Monoclinic Mn7SbO12 from first principles

The starting structure is that of BiMn7O12 (Cm), with Bi replaced by Sb.

VASP relaxed the atoms and the lattice in PBE+U, with PBE PAW potentials (O, Mn_pv, Sb), a 520 eV cutoff, Gaussian smearing of 0.05 eV, U = 3.9 eV on Mn d and 4×4×4 k-points along the computed cell's own vectors. r2SCAN was run once at that geometry, with no U, from the same starting spins. The spins are collinear and spin–orbit coupling is left out, so no moment has an orbital part. An atom's moment is the part within a sphere round it, so the atoms' moments needn't add up to the cell's. In a test, such moments on V to Ni lay typically 0.2 to 0.4 μB from measured ordered moments. In a test, a search of spin orders like the one below ended with antiparallel spins for three in four known antiferromagnets, and with parallel ones for seven in eight ferromagnets.

Computing times, on virtual CPUs of a shared Intel Xeon server
Method | k-points | Work | Runs | Total CPU time
PBE+U (VASP) | 4×4×4 | 1 cell of 20 atoms, relaxed | 6 | 3.1 h
r2SCAN (VASP) | 4×4×4 | 1 cell of 20 atoms, fixed geometry | 1 | 49 min
A total includes any relaxation, mostly from another method's geometry, and further runs for band edges, spin states, other properties or references, whose cells and meshes can differ.

In a metal, r2SCAN tends to overstate moments. The PBE+U formation energy is against the pure elements, each relaxed by the same method but with no U on Mn. It includes the fitted corrections of Wang et al. (2021) that the Materials Project uses: −0.687 eV for each O and −1.668 eV for each Mn. In a test on known compounds, such values lay typically 0.05 eV per atom from measured enthalpies, and over 0.18 in one case of ten. It doesn't show whether the crystal is stable against other compounds.

Net spin moment of the 20-atom cell: PBE+U gives 28.00 μB, r2SCAN gives 27.98 μB
Formation energy: PBE+U gives −1.922 eV/atom
Volume: PBE+U gives 10.98 Å³ per atom

In PBE+U the state given has parallel spins, and no gap or one of under 0.1 eV. Its spins started with sizes of 5 μB on Mn. The crystal was first relaxed from a start with parallel spins, and two other patterns of signs were then tried at that geometry. The first state is the one given. The nearest other had antiparallel spins that don't cancel, with a net moment of 4.00 μB for this cell, and lay 65 meV per atom of Mn above it. An order that wasn't tried may lie lower. The relaxation kept the symmetry of the atoms and their starting spins. Any distortions of under 0.02 Å were then averaged out.

The crystal is monoclinic, Cm (No. 8), with a = 10.752 Å, b = 7.541 Å, c = 7.596 Å, β = 134.5°. These and the sites are of the conventional cell, and the computed one has 20 atoms.

Element | Site | Position | Spin moment in PBE+U (μB) | Spin moment in r2SCAN (μB)
O | 2a | 0.3249, 0, 0.1581 | −0.07 | 0.01
O | 2a | 0.3335, 0, 0.5295 | −0.08 | 0.01
O | 2a | 0.7111, 0, 0.8855 | −0.05 | −0.01
O | 2a | 0.6900, 0, 0.5128 | −0.09 | −0.02
O | 4b | 0.1751, 0.3145, 0.1680 | −0.07 | 0.00
O | 4b | 0.0099, 0.1686, 0.3044 | −0.06 | 0.00
O | 4b | 0.3231, 0.1929, 0.8386 | −0.08 | −0.01
O | 4b | 0.4904, 0.3159, 0.6593 | −0.07 | 0.02
Mn | 2a | 0.5082, 0, 0.5146 | 4.04 | 3.92
Mn | 2a | 0.4967, 0, 0.0023 | 4.02 | 3.90
Mn | 2a | 0.9910, 0, 0.4837 | 3.99 | 3.87
Mn | 4b | 0.2383, 0.2347, 0.9972 | 3.98 | 3.83
Mn | 4b | 0.2569, 0.2508, 0.5045 | 3.96 | 3.79
Sb | 2a | 0.9635, 0, 0.0245 | 0.03 | 0.04